Relaxed structures: PtNi3

A uniaxial stress strained PtNi3 along [010]. Positive strain is tensile. Indices refer to the conventional cell of the ordered crystal (C2/m). On the cubic axes of the simpler crystal in which Ni and Pt aren't told apart, [010] is of the type <110>. The atoms and the rest of the lattice relaxed, so that the only stress is the imposed one.

PtNi3 (C2/m), spin-polarized, relaxed in PBE (VASP):
{"group": "C2/m", "cell": {"a": 8.571, "b": 2.648, "c": 8.831, "beta": 101.87}, "sites": [["Ni", "4i", 0.1186, 0.5, 0.1701], ["Ni", "4i", 0.1281, 0, 0.9401], ["Ni", "4i", 0.1347, 0.5, 0.704], ["Pt", "4i", 0.1188, 0, 0.4224]]}

PtNi3 (C2/m), -1% uniaxial strain along [010], spin-polarized, relaxed in PBE (VASP):
{"group": "C2/m", "cell": {"a": 8.58, "b": 2.621, "c": 8.873, "beta": 101.53}, "sites": [["Ni", "4i", 0.1189, 0.5, 0.1704], ["Ni", "4i", 0.128, 0, 0.9401], ["Ni", "4i", 0.1343, 0.5, 0.7039], ["Pt", "4i", 0.119, 0, 0.4225]]}

PtNi3 (C2/m), +1% uniaxial strain along [010], spin-polarized, relaxed in PBE (VASP):
{"group": "C2/m", "cell": {"a": 8.563, "b": 2.674, "c": 8.787, "beta": 102.24}, "sites": [["Ni", "4i", 0.1183, 0.5, 0.1698], ["Ni", "4i", 0.1283, 0, 0.94], ["Ni", "4i", 0.1352, 0.5, 0.7041], ["Pt", "4i", 0.1185, 0, 0.4222]]}

PtNi3 (C2/m), +2% uniaxial strain along [010], spin-polarized, relaxed in PBE (VASP):
{"group": "C2/m", "cell": {"a": 8.556, "b": 2.701, "c": 8.742, "beta": 102.64}, "sites": [["Ni", "4i", 0.1178, 0.5, 0.1694], ["Ni", "4i", 0.1285, 0, 0.9399], ["Ni", "4i", 0.1357, 0.5, 0.7042], ["Pt", "4i", 0.1182, 0, 0.422]]}

PtNi3 (C2/m), +2% uniaxial strain along [010], other dimensions held, spin-polarized, relaxed in PBE (VASP):
{"group": "C2/m", "cell": {"a": 8.571, "b": 2.701, "c": 8.831, "beta": 101.87}, "sites": [["Ni", "4i", 0.1189, 0.5, 0.1703], ["Ni", "4i", 0.1279, 0, 0.9405], ["Ni", "4i", 0.134, 0.5, 0.7042], ["Pt", "4i", 0.119, 0, 0.4221]]}
